Crystal record: Ga2AsBr (Pmn21)

This crystal was modelled from Ga2AsCl (Pmn21; itself made from InS by substitution) by replacing Cl by Br.

How was it computed?
The geometry is from PBEsol (VASP, 450 eV cutoff) under symmetry constraints. Single-point runs followed with G0W0@PBEsol (VASP). Values from the machine-learned potential MACE-MPA-0 follow a separate relaxation.

Computing times, on virtual CPUs of a shared server
Method | k-points | Work | Runs | Total CPU time
PBEsol (VASP) | 6×4×3 | 3 cells of 8 atoms, relaxed, some with phonons, elastic constants and permittivity | 142 | 4.8 h
r2SCAN (VASP) | 6×4×3 | 3 cells of 8 atoms, relaxed, with phonons | 94 | 6.8 h
G0W0@PBEsol (VASP) | 3×2×1 | 3 cells of 8 atoms, fixed geometry | 3 | 3 h
MACE-MPA-0 | n/a | 3 cells of 8 atoms, relaxed, some with phonons and elastic constants | 220 | 2.5 min
This crystal was computed as one of a series. A total includes any relaxation, mostly from another method's geometry, and further runs for band edges, spin states, other properties or references, whose cells and meshes can differ.

The G0W0@PBEsol k-mesh misses a band edge, which was reached by a step of 0.11 eV along the PBEsol bands. The formation energy's elemental references include the Br2 molecule.

What does the calculation predict?
Property | PBEsol | G0W0@PBEsol | MACE-MPA-0
Band gap (eV) | 0.65 | 1.24 | n/a
Formation energy (eV/atom) | −0.247 | n/a | −0.321
Volume per atom (Å³) | 27.94 | n/a | 30.73
Bulk modulus (GPa) | 28 | n/a | 22
Harmonic-mean electron mass (m_e) | 0.426 | n/a | n/a

In PBEsol the gap is indirect; the valence edge is mainly Ga p and As p; the conduction edge is mainly Ga s and Ga p.

What is known of its stability?
At 0 K, PBEsol finds no imaginary vibration at the zone centre, though local-orbital rev-vdW-DF2 in the program CP2K finds it unstable, with imaginary vibration at the zone centre (down to 134i cm⁻¹).

Where are the atoms?
data_Ga2AsBr
_symmetry_space_group_name_H-M 'Pmn21'
_symmetry_Int_Tables_number 31
_cell_length_a 3.967
_cell_length_b 6.074
_cell_length_c 9.276
_cell_angle_alpha 90
_cell_angle_beta 90
_cell_angle_gamma 90
loop_
_atom_site_label
_atom_site_fract_x
_atom_site_fract_y
_atom_site_fract_z
Br1 0 0.9612 0.6671
Ga1 0 0.7555 0.1177
Ga2 0 0.6384 0.8631
As1 0 0.5856 0.3521